Crystal record: Ag2SeS (R-3m)

The starting structure is that of NaS (R-3m), with half of the S replaced by Se and Na replaced by Ag in one ordered arrangement.

Structure relaxed by PBEsol in the program Quantum ESPRESSO. Relaxed separately: the machine-learned potential PET-OMat-S and PBE (VASP).

Computing times, on virtual CPUs of a shared server
Method | k-points | One run
PBEsol (Quantum ESPRESSO) | 12×12×12 | 3 min on 8 CPUs
PBE (VASP) | 12×12×12 | not given
r2SCAN (GPAW) | 12×12×12 | not given
PET-OMat-S | n/a | under 1 s on 1 CPU
One run is the wall time to compute the 4-atom cell from scratch, at fixed geometry with those k-points, plus any analysis of its bands, orbitals and charges, which differs between methods.

A machine-learned potential finds that this structure, once disturbed, distorts and gains at least 60 meV per atom. The density of states is a broadened average over interpolated bands, and can be 20% or more from the value at the Fermi level itself. The formation energy's elemental references include the S8 molecule. The Fermi velocity is from interpolated bands, which at times puts it 10 to 20% too low.

The crystal is trigonal (R-3m). Its primitive cell in fractional coordinates:
a, b, c = 3.729, 3.729, 6.504 Å; α, β, γ = 106.66°, 106.66°, 60°
S 0 0 0.5
Se 0.5 0.5 0
Ag 0.7458 0.7458 0.7375
Ag 0.2542 0.2542 0.2625

Property | Method and value
Formation energy (eV/atom) | PBEsol gives −0.014, PET-OMat-S gives 0.036, PBE gives 0.034
Volume per atom (Å³) | PBEsol gives 18.48, PET-OMat-S gives 19.64, PBE gives 19.65
Bulk modulus (GPa) | PET-OMat-S gives 80
Density of states at E_F (states/eV per atom) | PBEsol gives 0.49, PBE gives 0.55
Mean Fermi velocity (10⁵ m/s) | PBEsol gives 7.2, PBE gives 6.6

It has no band gap in PBEsol, and the states at the Fermi level are mainly Se p, S p and Ag d.

At 0 K, PET-OMat-S finds it unstable, with imaginary vibration at the zone centre (down to 91i cm⁻¹).